Relaxed structures: InGaSe2

Sheets with different numbers of (0001) layers were taken from layered InGaSe2, stacked as in the bulk. Each sheet stands free in vacuum, and its atoms and in-plane lattice relaxed.

A sheet of InGaSe2 (P3m1), 4 layers, relaxed in PBE+D3(BJ) (VASP):
16
Lattice="3.8961 0 0 -1.948 3.3741 0 0 0 42.5714" pbc="T T F"
Se 1.948 1.125 6.503
In 0 2.249 7.868
Ga 0 2.249 10.492
Se 1.948 1.125 11.625
Se 0 2.249 14.677
Ga 0 0 15.807
In 0 0 18.429
Se 0 2.249 19.789
Se 1.948 1.125 22.78
In 0 2.249 24.141
Ga 0 2.249 26.763
Se 1.948 1.125 27.894
Se 0 2.249 30.951
Ga 0 0 32.083
In 0 0 34.707
Se 0 2.249 36.072
